BaSrZrPbO6 (P42/mmc)

BaSrZrPbO6 was modelled from BaSrZrSnO6 (F-43m) by rearranging the Zr and Sn atoms into a pattern of space group P42/mmc, then replacing Sn by Pb.

We optimised the atoms and lattice with plane-wave PBEsol in VASP, keeping the symmetry. We then ran SCAN (VASP) on the result. For comparison we relaxed it with the machine-learned potential MACE-MPA-0.

Computing times, on virtual CPUs of a shared server
Method | k-points | One run
PBEsol (VASP) | 4×4×3 | 4.2 min on 2 CPUs
SCAN (VASP) | 4×4×3 | 8.5 min on 4 CPUs
MACE-MPA-0 | n/a | under 1 s on 1 CPU
One run is the wall time to compute the 20-atom cell from scratch, at fixed geometry with those k-points, plus any analysis of its bands, orbitals and charges, which differs between methods.

A machine-learned potential finds that this structure, once disturbed, distorts and gains at least 34 meV per atom. Spin-orbit coupling is left out of the properties listed below, though the crystal holds Pb.

The crystal is tetragonal (P42/mmc). Its primitive cell in POSCAR format:
BaSrZrPbO6
1.0
0 -5.9309 0
5.9309 0 0
0 0 8.4321
O Sr Zr Pb Ba
12 2 2 2 2
Direct
0.7538 0.7538 0.5
0.2444 0.2444 0
0.2444 0.2444 0.5
0.7538 0.7538 0
0.9991 0.9991 0.25
0.4991 0.4991 0.75
0.9991 0.9991 0.75
0.4991 0.4991 0.25
0.7538 0.2444 0.5
0.2444 0.7538 0
0.2444 0.7538 0.5
0.7538 0.2444 0
0.4991 0.9991 0.25
0.9991 0.4991 0.75
0.9991 0.9991 0.5
0.9991 0.9991 0
0.4991 0.4991 0
0.4991 0.4991 0.5
0.4991 0.9991 0.75
0.9991 0.4991 0.25

Property | Method and value
Band gap (eV) | PBEsol gives 1.69, SCAN gives 2.07
Formation energy (eV/atom) | PBEsol gives −2.579, MACE-MPA-0 gives −2.582
Volume per atom (Å³) | PBEsol gives 14.83, MACE-MPA-0 gives 15.58
Bulk modulus (GPa) | MACE-MPA-0 gives 128

In PBEsol the gap is indirect; the valence edge is mainly O p; the conduction edge is mainly Pb s, O p and Zr d.

At 0 K, MACE-MPA-0 finds it unstable, with imaginary vibration at the zone centre (down to 164i cm⁻¹).